Relaxed structures: C4H6O2S2

In C4H6O2S2, every S atom was replaced by Se or Te. Each began in the structure of C4H6O2S2, and the atoms and the lattice relaxed within its symmetry.

C4H6O2Se2 (P-1), relaxed in r2SCAN+rVV10:
{"group": "P-1", "cell": {"a": 5.472, "b": 5.827, "c": 10.503, "alpha": 94.11, "beta": 91.09, "gamma": 109.48}, "sites": [["C", "2i", 0.3494, 0.8659, 0.2049], ["C", "2i", 0.3588, 0.7689, 0.6585], ["C", "2i", 0.4243, 0.8962, 0.7928], ["C", "2i", 0.4647, 0.7253, 0.886], ["H", "2i", 0.2001, 0.5952, 0.6553], ["H", "2i", 0.2491, 0.8145, 0.1115], ["H", "2i", 0.2516, 0.939, 0.823], ["H", "2i", 0.299, 0.4115, 0.9495], ["H", "2i", 0.3143, 0.887, 0.5925], ["H", "2i", 0.4138, 0.7198, 0.2355], ["O", "2i", 0.2651, 0.5231, 0.8868], ["O", "2i", 0.3391, 0.2264, 0.0441], ["Se", "2i", 0.0865, 0.8903, 0.3282], ["Se", "2i", 0.3328, 0.3014, 0.4006]]}

C4H6O2Te2 (P-1), relaxed in r2SCAN+D3(BJ):
{"group": "P-1", "cell": {"a": 5.901, "b": 6.112, "c": 10.717, "alpha": 91.92, "beta": 92.38, "gamma": 107.94}, "sites": [["C", "2i", 0.3538, 0.8765, 0.1938], ["C", "2i", 0.3804, 0.787, 0.6663], ["C", "2i", 0.4426, 0.8985, 0.7979], ["C", "2i", 0.4755, 0.727, 0.8894], ["H", "2i", 0.2268, 0.6323, 0.6632], ["H", "2i", 0.2695, 0.8393, 0.1002], ["H", "2i", 0.282, 0.9394, 0.826], ["H", "2i", 0.3181, 0.4257, 0.948], ["H", "2i", 0.3481, 0.9079, 0.6007], ["H", "2i", 0.4173, 0.7354, 0.2224], ["O", "2i", 0.291, 0.5396, 0.8871], ["O", "2i", 0.3471, 0.2381, 0.0393], ["Te", "2i", 0.0674, 0.8681, 0.3185], ["Te", "2i", 0.3214, 0.3155, 0.3994]]}

C4H6O2Te2 (P-1), relaxed in r2SCAN+rVV10:
{"group": "P-1", "cell": {"a": 5.852, "b": 6.118, "c": 10.68, "alpha": 92.02, "beta": 92.44, "gamma": 108.15}, "sites": [["C", "2i", 0.3529, 0.8747, 0.1921], ["C", "2i", 0.3783, 0.7883, 0.6668], ["C", "2i", 0.4414, 0.8997, 0.7992], ["C", "2i", 0.4752, 0.7279, 0.8903], ["H", "2i", 0.2226, 0.6332, 0.6633], ["H", "2i", 0.2663, 0.8378, 0.0982], ["H", "2i", 0.279, 0.9396, 0.8276], ["H", "2i", 0.3154, 0.4261, 0.9488], ["H", "2i", 0.3466, 0.9094, 0.601], ["H", "2i", 0.4175, 0.7335, 0.2199], ["O", "2i", 0.2878, 0.5409, 0.8884], ["O", "2i", 0.3442, 0.2378, 0.0392], ["Te", "2i", 0.0655, 0.8643, 0.3186], ["Te", "2i", 0.3206, 0.3137, 0.3988]]}

C4H6O2Se2 (P-1), held on the lattice of C4H6O2S2, relaxed in r2SCAN+rVV10:
{"group": "P-1", "cell": {"a": 5.174, "b": 5.666, "c": 10.477, "alpha": 85.04, "beta": 89.72, "gamma": 71.21}, "sites": [["C", "2i", 0.3385, 0.237, 0.6611], ["C", "2i", 0.3693, 0.1435, 0.205], ["C", "2i", 0.4012, 0.1033, 0.7954], ["C", "2i", 0.4541, 0.2735, 0.8873], ["H", "2i", 0.1759, 0.4161, 0.6587], ["H", "2i", 0.2144, 0.0653, 0.8273], ["H", "2i", 0.2605, 0.2003, 0.1133], ["H", "2i", 0.2828, 0.5874, 0.9591], ["H", "2i", 0.2881, 0.1187, 0.5953], ["H", "2i", 0.4466, 0.289, 0.2335], ["O", "2i", 0.2425, 0.4743, 0.8973], ["O", "2i", 0.3295, 0.7734, 0.0521], ["Se", "2i", 0.0938, 0.1242, 0.3335], ["Se", "2i", 0.3324, 0.6973, 0.4021]]}
